Computed properties of SnSi3C (C2/m)

The starting structure is that of Si (Fd-3m), with 1/5 of the Si replaced by C and 1/5 of the Si replaced by Sn in one ordered arrangement.

The geometry is from PBE (VASP, 520 eV cutoff) under symmetry constraints.

Computing times, on virtual CPUs of a shared server
Method | k-points | One run
PBE (VASP) | 10×10×10 | 3 min on 8 CPUs
r2SCAN (VASP) | 10×10×10 | 9.9 min on 8 CPUs
One run is the wall time to compute the 10-atom cell from scratch, at fixed geometry with those k-points, plus any analysis of its bands, orbitals and charges, which differs between methods.

A machine-learned potential finds that this structure, once disturbed, distorts and gains at least 35 meV per atom. The density of states is a broadened average over interpolated bands, and can be 20% or more from the value at the Fermi level itself. The formation energy's elemental references include diamond-cubic C.

The crystal is monoclinic (C2/m). Its primitive cell in POSCAR format:
SnSi3C
1.0
0 -3.2364 0
-5.783 1.6182 0.0911
-1.443 1.6182 -9.2308
C Si Sn
2 6 2
Direct
0.0048 0.0838 0.9258
0.9952 0.9162 0.0742
0.4257 0.0387 0.8126
0.8257 0.5858 0.0657
0.1743 0.4142 0.9343
0.5743 0.9613 0.1874
0.7996 0.3239 0.2752
0.2004 0.6761 0.7248
0.3831 0.2426 0.5237
0.6169 0.7574 0.4763

Property | PBE
Formation energy (eV/atom) | 0.410
Volume per atom (Å³) | 17.32
Density of states at E_F (states/eV per atom) | 0.32

It has no band gap in PBE. With 13×13×13 k-points in place of 10×10×10, PBE gives a density of states at E_F of 0.38 states/eV per atom. Local-orbital PBE in the program CP2K has no result, as its relaxation didn't settle in 14 steps. Local-orbital PBE in the program SIESTA has no result, as its relaxation didn't settle in 14 steps.

In PBE it is unstable against its elements.